Trigonal La3LuS6 from first principles

This crystal was built from La3YO6 (P3m1; itself made from La2O3 by substitution) by replacing O by S, then replacing Y by Lu.

How was it computed?
r2SCAN: meta-GGA DFT (our DFT code), gave the structure
HSE06: hybrid DFT (VASP), relaxed for itself
PBEsol: plane-wave DFT (our DFT code), relaxed for itself

Computing times, on virtual CPUs of a shared Intel Xeon server
Method | k-points | One run
r2SCAN (our DFT code) | 6×6×2 | 83 s on 1 CPU
PBEsol (our DFT code) | 6×6×2 | 58 s on 1 CPU
r2SCAN+SOC (our DFT code) | 6×6×2 | 3.7 min on 1 CPU
SCAN0 (VASP) | 4×4×1 | not given
HSE06 (VASP) | 4×4×1 | not given
One run is the wall time to compute the 10-atom cell from scratch, at fixed geometry with those k-points, plus any analysis of its bands, orbitals and charges, which differs between methods. Semilocal runs correct the energies, forces and stresses of SCAN0 (VASP) and HSE06 (VASP) for a coarse k-mesh, and a single run's time leaves them out.

The formation energy's elemental references include the S8 molecule. The HSE06 k-mesh is coarse, which can put its gap about 0.05 eV off.

Where are the atoms?
data_La3LuS6
_symmetry_space_group_name_H-M 'P3m1'
_symmetry_Int_Tables_number 156
_cell_length_a 4.562
_cell_length_b 4.562
_cell_length_c 14.262
_cell_angle_alpha 90
_cell_angle_beta 90
_cell_angle_gamma 120
loop_
_atom_site_label
_atom_site_fract_x
_atom_site_fract_y
_atom_site_fract_z
S1 0.3333 0.6667 0.1898
S2 0 0 0.337
S3 0.6667 0.3333 0.0065
S4 0.3333 0.6667 0.6725
S5 0 0 0.8193
S6 0.6667 0.3333 0.4899
Lu1 0.3333 0.6667 0.3752
La1 0 0 0.1262
La2 0.3333 0.6667 0.877
La3 0 0 0.6066

What does the calculation predict?
Band gap (eV): r2SCAN gives 2.41, HSE06 gives 2.97, PBEsol gives 1.99
Formation energy (eV/atom): r2SCAN gives −2.388, HSE06 gives −2.279, PBEsol gives −2.106
Volume per atom (Å³): r2SCAN gives 25.71, HSE06 gives 25.56, PBEsol gives 24.45
Mean static permittivity: r2SCAN gives 19.8, PBEsol gives 19.9

In r2SCAN the gap is indirect; the valence edge is mainly S p. SCAN0 typically makes a semiconductor's gap 0.7 eV too wide. The hybrid SCAN0 in the program VASP disagrees on the band gap, giving 3.89 eV.

What is known of its stability?
At 0 K, r2SCAN finds no imaginary vibration at the zone centre.